Relaxed structures: GaN

In GaN, one Ga atom in 18 was replaced by Be, Rh or Re. All runs used one cell of 36 atoms, in which the atoms and the lattice relaxed.

Be substituting for Ga in GaN (P63mc), 1 in 18, relaxed in r2SCAN:
{"group": "R3m", "cell": {"a": 9.486, "c": 15.477}, "sites": [["Be", "3a", 0, 0, 0.8899], ["Ga", "3a", 0, 0, 0.222], ["Ga", "3a", 0, 0, 0.5557], ["Ga", "9b", 0.2181, 0.1091, 0.0531], ["Ga", "9b", 0.2194, 0.1097, 0.7255], ["Ga", "9b", 0.222, 0.444, 0.0558], ["Ga", "18c", 0.0042, 0.3373, 0.5553], ["N", "3a", 0, 0, 0.0066], ["N", "3a", 0, 0, 0.3476], ["N", "3a", 0, 0, 0.6803], ["N", "9b", 0.2094, 0.1047, 0.8506], ["N", "9b", 0.2216, 0.1108, 0.1798], ["N", "9b", 0.2219, 0.4437, 0.1813], ["N", "18c", 0.0011, 0.3337, 0.348]]}

Be substituting for Ga in GaN (P63mc), 1 in 18, relaxed in PBEsol:
{"group": "R3m", "cell": {"a": 9.485, "c": 15.47}, "sites": [["Be", "3a", 0, 0, 0.8897], ["Ga", "3a", 0, 0, 0.222], ["Ga", "3a", 0, 0, 0.5557], ["Ga", "9b", 0.218, 0.109, 0.053], ["Ga", "9b", 0.2193, 0.1097, 0.7256], ["Ga", "9b", 0.222, 0.444, 0.0558], ["Ga", "18c", 0.0043, 0.3373, 0.5553], ["N", "3a", 0, 0, 0.0062], ["N", "3a", 0, 0, 0.3476], ["N", "3a", 0, 0, 0.6803], ["N", "9b", 0.2085, 0.1043, 0.8508], ["N", "9b", 0.2216, 0.1108, 0.1798], ["N", "9b", 0.2218, 0.4437, 0.1813], ["N", "18c", 0.0012, 0.3338, 0.3481]]}

Be substituting for Ga in GaN (P63mc), 1 in 18, relaxed in r2SCAN+rVV10:
{"group": "R3m", "cell": {"a": 9.463, "c": 15.45}, "sites": [["Be", "3a", 0, 0, 0.8899], ["Ga", "3a", 0, 0, 0.2221], ["Ga", "3a", 0, 0, 0.5557], ["Ga", "9b", 0.2181, 0.1091, 0.0531], ["Ga", "9b", 0.2193, 0.1097, 0.7256], ["Ga", "9b", 0.222, 0.444, 0.0559], ["Ga", "18c", 0.0042, 0.3373, 0.5554], ["N", "3a", 0, 0, 0.0065], ["N", "3a", 0, 0, 0.3476], ["N", "3a", 0, 0, 0.6802], ["N", "9b", 0.2092, 0.1046, 0.8506], ["N", "9b", 0.2216, 0.1108, 0.1798], ["N", "9b", 0.2218, 0.4437, 0.1813], ["N", "18c", 0.0012, 0.3338, 0.348]]}

Rh substituting for Ga in GaN (P63mc), 1 in 18, spin-polarized, relaxed in r2SCAN:
{"group": "R3m", "cell": {"a": 9.568, "c": 15.66}, "sites": [["Ga", "3a", 0, 0, 0.2221], ["Ga", "3a", 0, 0, 0.5548], ["Ga", "9b", 0.2217, 0.4434, 0.7239], ["Ga", "9b", 0.2219, 0.4438, 0.3871], ["Ga", "9b", 0.222, 0.4441, 0.0554], ["Ga", "18c", 0.0003, 0.3339, 0.8894], ["N", "3a", 0, 0, 0.0243], ["N", "3a", 0, 0, 0.3478], ["N", "3a", 0, 0, 0.6802], ["N", "9b", 0.2174, 0.4349, 0.511], ["N", "9b", 0.2216, 0.4432, 0.8491], ["N", "9b", 0.2221, 0.4443, 0.1808], ["N", "18c", 0.0008, 0.334, 0.6807], ["Rh", "3a", 0, 0, 0.8895]]}

Rh substituting for Ga in GaN (P63mc), 1 in 18, spin-polarized, relaxed in PBEsol:
{"group": "R3m", "cell": {"a": 9.563, "c": 15.649}, "sites": [["Ga", "3a", 0, 0, 0.2222], ["Ga", "3a", 0, 0, 0.5548], ["Ga", "9b", 0.2216, 0.4433, 0.7236], ["Ga", "9b", 0.222, 0.444, 0.3873], ["Ga", "9b", 0.2221, 0.4441, 0.0555], ["Ga", "18c", 0.0001, 0.333, 0.2227], ["N", "3a", 0, 0, 0.0225], ["N", "3a", 0, 0, 0.3477], ["N", "3a", 0, 0, 0.6801], ["N", "9b", 0.2182, 0.4365, 0.5116], ["N", "9b", 0.2218, 0.4436, 0.8488], ["N", "9b", 0.2221, 0.4442, 0.1808], ["N", "18c", 0.0007, 0.3339, 0.6808], ["Rh", "3a", 0, 0, 0.8897]]}

Rh substituting for Ga in GaN (P63mc), 1 in 18, spin-polarized, relaxed in r2SCAN+rVV10:
{"group": "R3m", "cell": {"a": 9.546, "c": 15.628}, "sites": [["Ga", "3a", 0, 0, 0.2221], ["Ga", "3a", 0, 0, 0.5547], ["Ga", "9b", 0.2216, 0.4432, 0.724], ["Ga", "9b", 0.2219, 0.4438, 0.3871], ["Ga", "9b", 0.222, 0.4441, 0.0554], ["Ga", "18c", 0.0002, 0.3339, 0.8894], ["N", "3a", 0, 0, 0.0244], ["N", "3a", 0, 0, 0.3477], ["N", "3a", 0, 0, 0.6801], ["N", "9b", 0.2175, 0.4349, 0.511], ["N", "9b", 0.2216, 0.4432, 0.8491], ["N", "9b", 0.2221, 0.4442, 0.1807], ["N", "18c", 0.0008, 0.334, 0.6807], ["Rh", "3a", 0, 0, 0.8897]]}

Re substituting for Ga in GaN (P63mc), 1 in 18, relaxed in r2SCAN:
{"group": "R3m", "cell": {"a": 9.602, "c": 15.57}, "sites": [["Ga", "3a", 0, 0, 0.2224], ["Ga", "3a", 0, 0, 0.5572], ["Ga", "9b", 0.2202, 0.4404, 0.3881], ["Ga", "9b", 0.2208, 0.1104, 0.055], ["Ga", "9b", 0.222, 0.111, 0.3895], ["Ga", "18c", 0.0008, 0.3362, 0.8898], ["N", "3a", 0, 0, 0.0135], ["N", "3a", 0, 0, 0.3485], ["N", "3a", 0, 0, 0.685], ["N", "9b", 0.2169, 0.4338, 0.5133], ["N", "9b", 0.2213, 0.1107, 0.5154], ["N", "9b", 0.2222, 0.1111, 0.1814], ["N", "18c", 0.0002, 0.3344, 0.6815], ["Re", "3a", 0, 0, 0.8782]]}

Re substituting for Ga in GaN (P63mc), 1 in 18, relaxed in PBEsol:
{"group": "R3m", "cell": {"a": 9.599, "c": 15.562}, "sites": [["Ga", "3a", 0, 0, 0.2226], ["Ga", "3a", 0, 0, 0.5577], ["Ga", "9b", 0.2199, 0.1099, 0.0544], ["Ga", "9b", 0.22, 0.4401, 0.3884], ["Ga", "9b", 0.2219, 0.111, 0.3899], ["Ga", "18c", 0.0013, 0.3365, 0.8902], ["N", "3a", 0, 0, 0.0097], ["N", "3a", 0, 0, 0.3487], ["N", "3a", 0, 0, 0.6859], ["N", "9b", 0.2174, 0.4348, 0.5136], ["N", "9b", 0.2212, 0.1106, 0.5158], ["N", "9b", 0.2218, 0.1109, 0.181], ["N", "18c", 0, 0.3346, 0.6818], ["Re", "3a", 0, 0, 0.8752]]}

Re substituting for Ga in GaN (P63mc), 1 in 18, relaxed in r2SCAN+rVV10:
{"group": "R3m", "cell": {"a": 9.581, "c": 15.532}, "sites": [["Ga", "3a", 0, 0, 0.2224], ["Ga", "3a", 0, 0, 0.5574], ["Ga", "9b", 0.2201, 0.4402, 0.3882], ["Ga", "9b", 0.2206, 0.1103, 0.0548], ["Ga", "9b", 0.222, 0.111, 0.3896], ["Ga", "18c", 0.0009, 0.3364, 0.8899], ["N", "3a", 0, 0, 0.0129], ["N", "3a", 0, 0, 0.3485], ["N", "3a", 0, 0, 0.6854], ["N", "9b", 0.2166, 0.4332, 0.5133], ["N", "9b", 0.2212, 0.1106, 0.5156], ["N", "9b", 0.2222, 0.1111, 0.1813], ["N", "18c", 0.0002, 0.3345, 0.6815], ["Re", "3a", 0, 0, 0.8772]]}
